Relaxed structures: Si6C5Ge

In Si6C5Ge at 4.5 GPa, every Si atom was replaced by Sn or Pb. Each began in the structure of Si6C5Ge, and the atoms and the lattice relaxed at 4.5 GPa within its symmetry.

Si6C5Ge (P3m1), at 4.5 GPa, relaxed in PBEsol (GPAW):
{"group": "P3m1", "cell": {"a": 3.032, "c": 17.384}, "sites": [["C", "1a", 0, 0, 0.5638], ["C", "1b", "1/3", "2/3", 0.4186], ["C", "1b", "1/3", "2/3", 0.8528], ["C", "1c", "2/3", "1/3", 0.7084], ["C", "1c", "2/3", "1/3", 0.9975], ["Ge", "1a", 0, 0, 0.2396], ["Si", "1a", 0, 0, 0.3817], ["Si", "1a", 0, 0, 0.672], ["Si", "1b", "1/3", "2/3", 0.5272], ["Si", "1b", "1/3", "2/3", 0.9613], ["Si", "1c", "2/3", "1/3", 0.1068], ["Si", "1c", "2/3", "1/3", 0.8165]]}

Sn6C5Ge (P3m1), at 4.5 GPa, relaxed in PBEsol (GPAW):
{"group": "P3m1", "cell": {"a": 3.559, "c": 18.428}, "sites": [["C", "1a", 0, 0, 0.5529], ["C", "1b", "1/3", "2/3", 0.3971], ["C", "1b", "1/3", "2/3", 0.8636], ["C", "1c", "2/3", "1/3", 0.0191], ["C", "1c", "2/3", "1/3", 0.7082], ["Ge", "1a", 0, 0, 0.2177], ["Sn", "1a", 0, 0, 0.3592], ["Sn", "1a", 0, 0, 0.6704], ["Sn", "1b", "1/3", "2/3", 0.5152], ["Sn", "1b", "1/3", "2/3", 0.9809], ["Sn", "1c", "2/3", "1/3", 0.1363], ["Sn", "1c", "2/3", "1/3", 0.8255]]}

Pb6C5Ge (P3m1), at 4.5 GPa, relaxed in PBEsol (GPAW):
{"group": "P3m1", "cell": {"a": 3.724, "c": 19.109}, "sites": [["C", "1a", 0, 0, 0.5523], ["C", "1b", "1/3", "2/3", 0.3956], ["C", "1b", "1/3", "2/3", 0.8634], ["C", "1c", "2/3", "1/3", 0.0212], ["C", "1c", "2/3", "1/3", 0.7079], ["Ge", "1a", 0, 0, 0.2166], ["Pb", "1a", 0, 0, 0.3583], ["Pb", "1a", 0, 0, 0.6704], ["Pb", "1b", "1/3", "2/3", 0.5151], ["Pb", "1b", "1/3", "2/3", 0.9817], ["Pb", "1c", "2/3", "1/3", 0.138], ["Pb", "1c", "2/3", "1/3", 0.8257]]}
